Relaxed structures: Ti2Pt9In

One point defect at a time was put into Ti2Pt9In: Pt vacancy (site 2 of 4); Pt vacancy (site 3 of 4). The perfect cell has 24 atoms. Its lattice was held, and the atoms relaxed.

Ti2Pt9In (P4/mmm), relaxed in r2SCAN+SOC:
{"group": "P4/mmm", "cell": {"a": 3.947, "c": 11.861}, "sites": [["In", "1a", 0, 0, 0], ["Pt", "1c", 0.5, 0.5, 0], ["Pt", "2e", 0, 0.5, 0.5], ["Pt", "2h", 0.5, 0.5, 0.3377], ["Pt", "4i", 0, 0.5, 0.1771], ["Ti", "2g", 0, 0, 0.3329]]}

A neutral Pt vacancy (site 2 of 4) in Ti2Pt9In (P4/mmm), 24-atom cell, relaxed in r2SCAN:
{"group": "Fmmm", "cell": {"a": 7.899, "b": 7.899, "c": 23.737}, "sites": [["In", "8c", 0, 0.25, 0.25], ["Pt", "4a", 0, 0, 0], ["Pt", "8d", 0.25, 0, 0.25], ["Pt", "8e", 0.25, 0.25, 0], ["Pt", "8i", 0, 0, 0.1602], ["Pt", "8i", 0, 0, 0.3396], ["Pt", "16j", 0.25, 0.25, 0.1597], ["Pt", "16n", 0.2433, 0, 0.4207], ["Ti", "16m", 0, 0.2453, 0.4179]]}

A neutral Pt vacancy (site 2 of 4) in Ti2Pt9In (P4/mmm), 24-atom cell, relaxed in PBEsol:
{"group": "Fmmm", "cell": {"a": 7.854, "b": 7.854, "c": 23.618}, "sites": [["In", "8c", 0, 0.25, 0.25], ["Pt", "4a", 0, 0, 0], ["Pt", "8d", 0.25, 0, 0.25], ["Pt", "8e", 0.25, 0.25, 0], ["Pt", "8i", 0, 0, 0.1604], ["Pt", "8i", 0, 0, 0.3397], ["Pt", "16j", 0.25, 0.25, 0.1598], ["Pt", "16n", 0.2444, 0, 0.4206], ["Ti", "16m", 0, 0.2455, 0.4182]]}

A neutral Pt vacancy (site 2 of 4) in Ti2Pt9In (P4/mmm), 24-atom cell, relaxed in r2SCAN+SOC:
{"group": "Fmmm", "cell": {"a": 7.893, "b": 7.893, "c": 23.723}, "sites": [["In", "8c", 0, 0.25, 0.25], ["Pt", "4a", 0, 0, 0], ["Pt", "8d", 0.25, 0, 0.25], ["Pt", "8e", 0.25, 0.25, 0], ["Pt", "8i", 0, 0, 0.1604], ["Pt", "8i", 0, 0, 0.3396], ["Pt", "16j", 0.25, 0.25, 0.1598], ["Pt", "16n", 0.244, 0, 0.4206], ["Ti", "16m", 0, 0.2451, 0.4181]]}

A neutral Pt vacancy (site 3 of 4) in Ti2Pt9In (P4/mmm), 24-atom cell, relaxed in r2SCAN:
{"group": "I4mm", "cell": {"a": 5.586, "c": 23.737}, "sites": [["In", "4b", 0, 0.5, 0.499], ["Pt", "2a", 0, 0, 0.169], ["Pt", "2a", 0, 0, 0.3315], ["Pt", "2a", 0, 0, 0.5007], ["Pt", "2a", 0, 0, 0.6707], ["Pt", "2a", 0, 0, 0.9978], ["Pt", "8c", 0.2451, 0.2451, 0.9085], ["Pt", "8c", 0.2474, 0.2474, 0.7523], ["Pt", "8c", 0.2499, 0.2499, 0.0891], ["Ti", "4b", 0, 0.5, 0.1674], ["Ti", "4b", 0, 0.5, 0.3334]]}

A neutral Pt vacancy (site 3 of 4) in Ti2Pt9In (P4/mmm), 24-atom cell, relaxed in PBEsol:
{"group": "I4mm", "cell": {"a": 5.554, "c": 23.618}, "sites": [["In", "4b", 0, 0.5, 0.499], ["Pt", "2a", 0, 0, 0.1691], ["Pt", "2a", 0, 0, 0.3315], ["Pt", "2a", 0, 0, 0.5005], ["Pt", "2a", 0, 0, 0.6706], ["Pt", "2a", 0, 0, 0.998], ["Pt", "8c", 0.2453, 0.2453, 0.9087], ["Pt", "8c", 0.2475, 0.2475, 0.7521], ["Pt", "8c", 0.2499, 0.2499, 0.089], ["Ti", "4b", 0, 0.5, 0.1677], ["Ti", "4b", 0, 0.5, 0.3333]]}

A neutral Pt vacancy (site 3 of 4) in Ti2Pt9In (P4/mmm), 24-atom cell, relaxed in r2SCAN+SOC:
{"group": "I4mm", "cell": {"a": 5.582, "c": 23.723}, "sites": [["In", "4b", 0, 0.5, 0.499], ["Pt", "2a", 0, 0, 0.169], ["Pt", "2a", 0, 0, 0.3315], ["Pt", "2a", 0, 0, 0.5007], ["Pt", "2a", 0, 0, 0.6706], ["Pt", "2a", 0, 0, 0.9979], ["Pt", "8c", 0.2452, 0.2452, 0.9088], ["Pt", "8c", 0.2475, 0.2475, 0.7522], ["Pt", "8c", 0.2499, 0.2499, 0.0889], ["Ti", "4b", 0, 0.5, 0.1675], ["Ti", "4b", 0, 0.5, 0.3333]]}
